Relaxed structures: TiWO5

In TiWO5, every Ti atom was replaced by V, Nb, Sn or Hf. Each began in the structure of TiWO5, and the atoms and the lattice relaxed within its symmetry.

NbWO5 (Pmc21), relaxed in PBEsol (VASP):
{"group": "Pmc2_1", "cell": {"a": 3.588, "b": 5.689, "c": 11.904}, "sites": [["Nb", "2b", 0.5, 0.1032, 0.3595], ["O", "2a", 0, 0.0084, 0.8824], ["O", "2a", 0, 0.4964, 0.6198], ["O", "2b", 0.5, 0.1499, 0.7296], ["O", "2b", 0.5, 0.2602, 0.5005], ["O", "2b", 0.5, 0.3564, 0.2645], ["W", "2b", 0.5, 0.4032, 0.6438]]}

SnWO5 (Pmc21), relaxed in PBEsol (VASP):
{"group": "Pmc2_1", "cell": {"a": 3.548, "b": 5.152, "c": 12.599}, "sites": [["O", "2a", 0, 0.0145, 0.8709], ["O", "2a", 0, 0.4694, 0.6364], ["O", "2b", 0.5, 0.0232, 0.6959], ["O", "2b", 0.5, 0.2905, 0.5063], ["O", "2b", 0.5, 0.4845, 0.2833], ["Sn", "2b", 0.5, 0.1459, 0.3568], ["W", "2b", 0.5, 0.3477, 0.6503]]}

HfWO5 (Pmc21), relaxed in PBEsol (VASP):
{"group": "Pmc2_1", "cell": {"a": 3.763, "b": 6.22, "c": 11.455}, "sites": [["Hf", "2b", 0.5, 0.1483, 0.3477], ["O", "2a", 0, 0.0726, 0.3846], ["O", "2a", 0, 0.3694, 0.6581], ["O", "2b", 0.5, 0.0998, 0.7255], ["O", "2b", 0.5, 0.3431, 0.4965], ["O", "2b", 0.5, 0.3836, 0.2342], ["W", "2b", 0.5, 0.3561, 0.6535]]}

HfWO5 (Pmc21), held on the lattice of TiWO5, relaxed in PBEsol (VASP):
{"group": "Pmc2_1", "cell": {"a": 3.45, "b": 5.446, "c": 11.921}, "sites": [["Hf", "2b", 0.5, 0.0632, 0.3685], ["O", "2a", 0, 0.0829, 0.9034], ["O", "2a", 0, 0.4422, 0.1084], ["O", "2b", 0.5, 0.1707, 0.7211], ["O", "2b", 0.5, 0.2943, 0.4997], ["O", "2b", 0.5, 0.3322, 0.2588], ["W", "2b", 0.5, 0.4395, 0.64]]}
